Relaxed structures: Cu2HgGeS2Se2

In Cu2HgGeS2Se2, every Cu atom was replaced by Li or Au. Each began in the structure of Cu2HgGeS2Se2, and the atoms and the lattice relaxed within its symmetry.

Cu2HgGeS2Se2 (C2), relaxed in LDA (GPAW):
{"group": "C2", "cell": {"a": 11.95, "b": 5.54, "c": 5.557, "beta": 116.99}, "sites": [["Cu", "4c", 0.25, 0.4982, 0.7219], ["Ge", "2b", 0, 0.0159, 0.5], ["Hg", "2a", 0, 0.4978, 0], ["S", "4c", 0.1346, 0.2351, 0.4029], ["Se", "4c", 0.1415, 0.7755, 0.8697]]}

Cu2HgGeS2Se2 (C2), relaxed in r2SCAN+rVV10 (our DFT code):
{"group": "C2", "cell": {"a": 12.045, "b": 5.616, "c": 5.629, "beta": 117.16}, "sites": [["Cu", "4c", 0.2499, 0.497, 0.7202], ["Ge", "2b", 0, 0.0157, 0.5], ["Hg", "2a", 0, 0.5012, 0], ["S", "4c", 0.1324, 0.2322, 0.4029], ["Se", "4c", 0.1403, 0.7779, 0.8655]]}

Cu2HgGeS2Se2 (C2), relaxed in r2SCAN0 (our DFT code):
{"group": "C2", "cell": {"a": 12.129, "b": 5.619, "c": 5.629, "beta": 116.98}, "sites": [["Cu", "4c", 0.2496, 0.4982, 0.7205], ["Ge", "2b", 0, 0.0144, 0.5], ["Hg", "2a", 0, 0.5014, 0], ["S", "4c", 0.1281, 0.2306, 0.4004], ["Se", "4c", 0.1365, 0.7789, 0.8611]]}

Li2HgGeS2Se2 (C2), relaxed in PBEsol (our DFT code):
{"group": "C2", "cell": {"a": 12.518, "b": 5.648, "c": 5.64, "beta": 116.08}, "sites": [["Ge", "2b", 0, 0.0149, 0.5], ["Hg", "2a", 0, 0.5069, 0], ["Li", "4c", 0.2496, 0.9951, 0.2795], ["S", "4c", 0.1206, 0.2308, 0.3901], ["Se", "4c", 0.1334, 0.7788, 0.8541]]}

Li2HgGeS2Se2 (C2), relaxed in HSE06 (our DFT code):
{"group": "C2", "cell": {"a": 12.638, "b": 5.68, "c": 5.673, "beta": 116.01}, "sites": [["Ge", "2b", 0, 0.0144, 0.5], ["Hg", "2a", 0, 0.5037, 0], ["Li", "4c", 0.2497, 0.9973, 0.2776], ["S", "4c", 0.1197, 0.229, 0.3928], ["Se", "4c", 0.1306, 0.7802, 0.8518]]}

Au2HgGeS2Se2 (C2), relaxed in PBEsol (our DFT code):
{"group": "C2", "cell": {"a": 11.993, "b": 5.838, "c": 6.358, "beta": 119.86}, "sites": [["Au", "4c", 0.2415, 0.4616, 0.5671], ["Ge", "2b", 0, 0.9792, 0.5], ["Hg", "2a", 0, 0.7225, 0], ["S", "4c", 0.0831, 0.2052, 0.3201], ["Se", "4c", 0.1501, 0.748, 0.8297]]}

Au2HgGeS2Se2 (C2), relaxed in LDA (GPAW):
{"group": "C2", "cell": {"a": 11.699, "b": 5.824, "c": 6.233, "beta": 121.94}, "sites": [["Au", "4c", 0.2418, 0.5329, 0.9003], ["Ge", "2b", 0, 0.0187, 0.5], ["Hg", "2a", 0, 0.2912, 0], ["S", "4c", 0.0762, 0.7898, 0.8415], ["Se", "4c", 0.1578, 0.2568, 0.474]]}

Au2HgGeS2Se2 (C2), relaxed in r2SCAN+rVV10 (our DFT code):
{"group": "C2", "cell": {"a": 12.042, "b": 5.944, "c": 6.378, "beta": 121.0}, "sites": [["Au", "4c", 0.2424, 0.4593, 0.5637], ["Ge", "2b", 0, 0.9821, 0.5], ["Hg", "2a", 0, 0.7213, 0], ["S", "4c", 0.082, 0.2028, 0.3228], ["Se", "4c", 0.1488, 0.7519, 0.8319]]}

Au2HgGeS2Se2 (C2), relaxed in r2SCAN0 (our DFT code):
{"group": "C2", "cell": {"a": 12.354, "b": 6.027, "c": 6.548, "beta": 116.95}, "sites": [["Au", "4c", 0.2426, 0.4429, 0.5521], ["Ge", "2b", 0, 0.983, 0.5], ["Hg", "2a", 0, 0.7509, 0], ["S", "4c", 0.0944, 0.1884, 0.3411], ["Se", "4c", 0.1342, 0.7673, 0.8115]]}

Au2HgGeS2Se2 (C2), relaxed in HSE06 (our DFT code):
{"group": "C2", "cell": {"a": 12.488, "b": 6.156, "c": 6.814, "beta": 113.2}, "sites": [["Au", "4c", 0.242, 0.4307, 0.5418], ["Ge", "2b", 0, 0.9821, 0.5], ["Hg", "2a", 0, 0.7786, 0], ["S", "4c", 0.1033, 0.1776, 0.3512], ["Se", "4c", 0.1251, 0.7769, 0.7935]]}
